Relaxed structures: Au2Sn

Films of Au2Sn with (101) faces were cut to different thicknesses. Each has the bulk's composition, and bare surfaces. Indices refer to the conventional cell of the ordered crystal (I4/mmm). On the tetragonal axes of the simpler crystal in which Sn and Au aren't told apart, (101) is of the type {301}. The in-plane lattice was held at the bulk's, and all atoms relaxed.

Au2Sn (I4/mmm), relaxed in r2SCAN (our DFT code):
{"group": "I4/mmm", "cell": {"a": 3.795, "c": 8.372}, "sites": [["Au", "4e", 0, 0, 0.3325], ["Sn", "2a", 0, 0, 0]]}

Au2Sn (I4/mmm), relaxed in SOGGA (VASP):
{"group": "I4/mmm", "cell": {"a": 3.662, "c": 8.492}, "sites": [["Au", "4e", 0, 0, 0.3317], ["Sn", "2a", 0, 0, 0]]}

Au2Sn (I4/mmm), relaxed in LDA (SIESTA):
{"group": "I4/mmm", "cell": {"a": 3.641, "c": 8.612}, "sites": [["Au", "4e", 0, 0, 0.3318], ["Sn", "2a", 0, 0, 0]]}

The (101) surface of Au2Sn (I4/mmm), 6.8 Å film, relaxed in r2SCAN (our DFT code):
6
Lattice="3.7943 0 0 -1.8971 4.5958 0 0 0 18.6446" pbc="T T F"
Sn 0 0.146 6.705
Au 0 2.857 7.684
Au 1.897 0.918 8.716
Au 1.897 3.485 9.928
Au 0 1.547 10.961
Sn 0 4.258 11.94

The (101) surface of Au2Sn (I4/mmm), 6.8 Å film, relaxed in PBEsol (our DFT code):
6
Lattice="3.7012 0 0 -1.8506 4.6308 0 0 0 18.6446" pbc="T T F"
Sn 0 0.105 6.738
Au 0 2.815 7.715
Au 1.851 0.892 8.771
Au 1.851 3.545 9.873
Au 0 1.622 10.929
Sn 0 4.333 11.907

The (101) surface of Au2Sn (I4/mmm), 6.8 Å film, relaxed in SOGGA (VASP):
6
Lattice="3.6624 0 0 -1.8312 4.6251 0 0 0 18.6446" pbc="T T F"
Sn 0 0.101 6.752
Au 0 2.796 7.72
Au 1.831 0.884 8.793
Au 1.831 3.548 9.851
Au 0 1.635 10.925
Sn 0 4.331 11.893

The (101) surface of Au2Sn (I4/mmm), 6.8 Å film, relaxed in LDA (SIESTA):
6
Lattice="3.6415 0 0 -1.8208 4.6765 0 0 0 18.6446" pbc="T T F"
Sn 0 0.056 6.713
Au 0 2.785 7.752
Au 1.821 0.881 8.802
Au 1.821 3.6 9.842
Au 0 1.696 10.892
Sn 0 4.426 11.932

The (101) surface of Au2Sn (I4/mmm), 10.2 Å film, relaxed in r2SCAN (our DFT code):
9
Lattice="3.7943 0 0 -1.8971 4.5958 0 0 0 22.0374" pbc="T T F"
Sn 0 2.913 6.692
Au 1.897 1 7.25
Au 1.897 3.764 8.699
Au 1.897 1.059 9.979
Sn 0 2.936 11.019
Au 0 0.217 12.059
Au 1.897 2.107 13.339
Au 0 0.276 14.787
Sn 0 2.958 15.345

The (101) surface of Au2Sn (I4/mmm), 10.2 Å film, relaxed in PBEsol (our DFT code):
9
Lattice="3.7012 0 0 -1.8506 4.6308 0 0 0 22.0374" pbc="T T F"
Sn 0 2.83 6.749
Au 1.851 0.889 7.286
Au 1.851 3.749 8.76
Au 1.851 1.057 9.987
Sn 0 2.958 11.019
Au 0 0.229 12.05
Au 1.851 2.167 13.278
Au 0 0.397 14.752
Sn 0 3.086 15.289

The (101) surface of Au2Sn (I4/mmm), 10.2 Å film, relaxed in SOGGA (VASP):
9
Lattice="3.6624 0 0 -1.8312 4.6251 0 0 0 22.0374" pbc="T T F"
Sn 0 2.82 6.77
Au 1.831 0.872 7.305
Au 1.831 3.735 8.787
Au 1.831 1.057 9.993
Sn 0 2.955 11.019
Au 0 0.228 12.044
Au 1.831 2.174 13.25
Au 0 0.412 14.732
Sn 0 3.09 15.268

The (101) surface of Au2Sn (I4/mmm), 10.2 Å film, relaxed in LDA (SIESTA):
9
Lattice="3.6415 0 0 -1.8208 4.6765 0 0 0 22.0374" pbc="T T F"
Sn 0 2.853 6.763
Au 1.821 0.881 7.319
Au 1.821 3.816 8.825
Au 1.821 1.093 9.995
Sn 0 2.987 11.019
Au 0 0.205 12.043
Au 1.821 2.159 13.213
Au 0 0.418 14.718
Sn 0 3.122 15.275

The (101) surface of Au2Sn (I4/mmm), 13.6 Å film, relaxed in SOGGA (VASP):
12
Lattice="3.6624 0 0 -1.8312 4.6251 0 0 0 25.4302" pbc="T T F"
Sn 0 3.054 6.701
Au 1.831 1.113 7.388
Au 1.831 3.841 8.74
Au 1.831 1.078 10.1
Sn 0 3.049 10.953
Au 0 0.385 12.239
Au 1.831 2.376 13.191
Sn 0 4.338 14.477
Au 0 1.684 15.33
Au 1.831 3.546 16.69
Au 0 1.648 18.042
Sn 0 4.332 18.729

The (101) surface of Au2Sn (I4/mmm), 13.6 Å film, relaxed in LDA (SIESTA):
12
Lattice="3.6415 0 0 -1.8208 4.6765 0 0 0 25.4302" pbc="T T F"
Sn 0 3.464 6.667
Au 1.821 1.496 7.477
Au 1.821 4.177 8.767
Au 1.821 1.202 10.171
Sn 0 3.176 10.914
Au 0 0.395 12.286
Au 1.821 2.397 13.145
Sn 0 4.292 14.516
Au 0 1.59 15.259
Au 1.821 3.292 16.664
Au 0 1.296 17.954
Sn 0 4.005 18.764

The (101) surface of Au2Sn (I4/mmm), 17.0 Å film, relaxed in r2SCAN (our DFT code):
15
Lattice="3.7943 0 0 -1.8971 4.5958 0 0 0 28.8231" pbc="T T F"
Sn 0 2.472 6.608
Au 1.897 0.577 7.191
Au 1.897 3.444 8.604
Au 1.897 0.859 9.944
Sn 0 2.828 10.844
Au 0 0.3 12.142
Au 1.897 2.342 13.238
Sn 0 4.404 14.412
Au 0 1.87 15.585
Au 1.897 3.912 16.681
Sn 1.897 1.384 17.979
Au 0 3.353 18.879
Au 0 0.768 20.219
Au 0 3.635 21.632
Sn 1.897 1.74 22.215

The (101) surface of Au2Sn (I4/mmm), 17.0 Å film, relaxed in PBEsol (our DFT code):
15
Lattice="3.7012 0 0 -1.8506 4.6308 0 0 0 28.8231" pbc="T T F"
Sn 0 2.566 6.747
Au 1.851 0.64 7.298
Au 1.851 3.586 8.735
Au 1.851 0.973 10.018
Sn 0 2.952 10.937
Au 0 0.36 12.184
Au 1.851 2.383 13.267
Sn 0 4.437 14.412
Au 0 1.861 15.556
Au 1.851 3.884 16.639
Sn 1.851 1.292 17.886
Au 0 3.271 18.805
Au 0 0.658 20.089
Au 0 3.604 21.525
Sn 1.851 1.678 22.076

The (101) surface of Au2Sn (I4/mmm), 17.0 Å film, relaxed in SOGGA (VASP):
15
Lattice="3.6624 0 0 -1.8312 4.6251 0 0 0 28.8231" pbc="T T F"
Sn 0 2.612 6.805
Au 1.831 0.68 7.346
Au 1.831 3.627 8.792
Au 1.831 1.014 10.053
Sn 0 2.987 10.977
Au 0 0.38 12.203
Au 1.831 2.389 13.281
Sn 0 4.432 14.412
Au 0 1.85 15.542
Au 1.831 3.859 16.62
Sn 1.831 1.252 17.846
Au 0 3.225 18.77
Au 0 0.611 20.031
Au 0 3.559 21.477
Sn 1.831 1.627 22.018

The (101) surface of Au2Sn (I4/mmm), 17.0 Å film, relaxed in LDA (SIESTA):
15
Lattice="3.6415 0 0 -1.8208 4.6765 0 0 0 28.8231" pbc="T T F"
Sn 0 2.874 6.777
Au 1.821 0.916 7.395
Au 1.821 3.87 8.829
Au 1.821 1.161 10.09
Sn 0 3.126 10.98
Au 0 0.442 12.221
Au 1.821 2.45 13.283
Sn 0 4.481 14.412
Au 0 1.836 15.54
Au 1.821 3.843 16.602
Sn 1.821 1.16 17.843
Au 0 3.125 18.733
Au 0 0.416 19.994
Au 0 3.37 21.428
Sn 1.821 1.412 22.046
